Relaxed structures: HfPd

In HfPd, every Hf atom was replaced by Sc, Ti or Zr. Each began in the structure of HfPd, and the atoms and the lattice relaxed within its symmetry.

HfPd (Pm-3m), relaxed in PBEsol (VASP):
{"group": "Pm-3m", "cell": {"a": 3.28}, "sites": [["Hf", "1a", 0, 0, 0], ["Pd", "1b", 0.5, 0.5, 0.5]]}

HfPd (Pm-3m), relaxed in PBE (CP2K):
{"group": "Pm-3m", "cell": {"a": 3.327}, "sites": [["Hf", "1a", 0, 0, 0], ["Pd", "1b", 0.5, 0.5, 0.5]]}

ScPd (Pm-3m), relaxed in PBE (CP2K):
{"group": "Pm-3m", "cell": {"a": 3.313}, "sites": [["Pd", "1b", 0.5, 0.5, 0.5], ["Sc", "1a", 0, 0, 0]]}

TiPd (Pm-3m), unstable to distortion according to a learned potential, relaxed in PBEsol (VASP):
{"group": "Pm-3m", "cell": {"a": 3.131}, "sites": [["Pd", "1b", 0.5, 0.5, 0.5], ["Ti", "1a", 0, 0, 0]]}

ZrPd (Pm-3m), unstable to distortion according to a learned potential, relaxed in PBEsol (VASP):
{"group": "Pm-3m", "cell": {"a": 3.309}, "sites": [["Pd", "1b", 0.5, 0.5, 0.5], ["Zr", "1a", 0, 0, 0]]}

TiPd (Pm-3m), held on the lattice of HfPd, spin-polarized, relaxed in PBEsol (VASP):
{"group": "Pm-3m", "cell": {"a": 3.28}, "sites": [["Pd", "1b", 0.5, 0.5, 0.5], ["Ti", "1a", 0, 0, 0]]}

TiPd (Pm-3m), held on the lattice of HfPd, spin-polarized, relaxed in r2SCAN (VASP) (doubtful):
{"group": "Pm-3m", "cell": {"a": 3.305}, "sites": [["Pd", "1b", 0.5, 0.5, 0.5], ["Ti", "1a", 0, 0, 0]]}

TiPd (Pm-3m), held on the lattice of HfPd, spin-polarized, relaxed in PBE (CP2K):
{"group": "Pm-3m", "cell": {"a": 3.327}, "sites": [["Pd", "1b", 0.5, 0.5, 0.5], ["Ti", "1a", 0, 0, 0]]}
